Relaxed structures: HfZrSi2O8

One point defect at a time was put into HfZrSi2O8: Si vacancy (site 1 of 2); O interstitial. The perfect cell has 36 atoms. Its lattice was held, and the atoms relaxed.

A neutral Si vacancy (site 1 of 2) in HfZrSi2O8 (I-4m2), 36-atom cell, spin-polarized, relaxed in PBEsol (Quantum ESPRESSO):
{"group": "I-4m2", "cell": {"a": 6.599, "c": 17.916}, "sites": [["Hf", "2d", 0, 0.5, 0.75], ["Hf", "4f", 0, 0.5, 0.0858], ["O", "8i", 0, 0.1846, 0.3934], ["O", "8i", 0, 0.1854, 0.7272], ["O", "8i", 0, 0.1856, 0.0604], ["O", "8i", 0, 0.3151, 0.5229], ["O", "8i", 0, 0.3162, 0.8558], ["O", "8i", 0, 0.3174, 0.1848], ["Si", "2a", 0, 0, 0], ["Si", "4e", 0, 0, 0.3329], ["Si", "4f", 0, 0.5, 0.5831], ["Zr", "2b", 0, 0, 0.5], ["Zr", "4e", 0, 0, 0.1684]]}

A neutral O interstitial in HfZrSi2O8 (I-4m2), 36-atom cell, relaxed in PBEsol (Quantum ESPRESSO):
37
Lattice="0 6.5989 0 6.5989 0 0 -3.2995 -3.2995 -8.9579" pbc="T T T"
Si -0.051 0.055 -8.922
O -1.208 3.421 -8.547
O 1.213 3.444 -8.531
O -1.279 0.042 -7.845
O 1.142 -0.023 -7.799
Si -0.002 3.383 -7.452
Hf 3.236 0.013 -7.379
O 3.287 -2.048 -7.04
O 3.391 2.111 -7.044
O 0.001 2.138 -6.398
O -0.016 -2.034 -6.329
Si 3.331 3.325 -5.964
Zr -0.043 0.047 -5.945
O 4.489 -0.017 -5.535
O 2.07 0.07 -5.52
O 2.096 3.32 -4.906
O 4.535 3.374 -4.87
Hf 0.018 3.34 -4.484
Si 3.292 0.04 -4.436
O -0.083 1.262 -4.1
O 0.057 -1.179 -4.012
O 3.383 1.267 -3.376
O 3.263 -1.165 -3.344
Si 0.025 0.081 -2.979
Zr 3.313 3.345 -2.975
O 1.232 3.161 -2.654
O 5.414 3.369 -2.586
O 5.412 0.048 -1.876
O 1.266 0.262 -1.944
Hf 3.31 0.084 -1.466
Si 0.046 3.313 -1.533
O 3.316 2.16 -1.074
O 3.259 4.592 -1.036
O 0.654 4.728 -0.797
O 0.032 2.177 -0.362
O 5.883 4.497 -0.182
Zr 0.005 0.089 -0.002
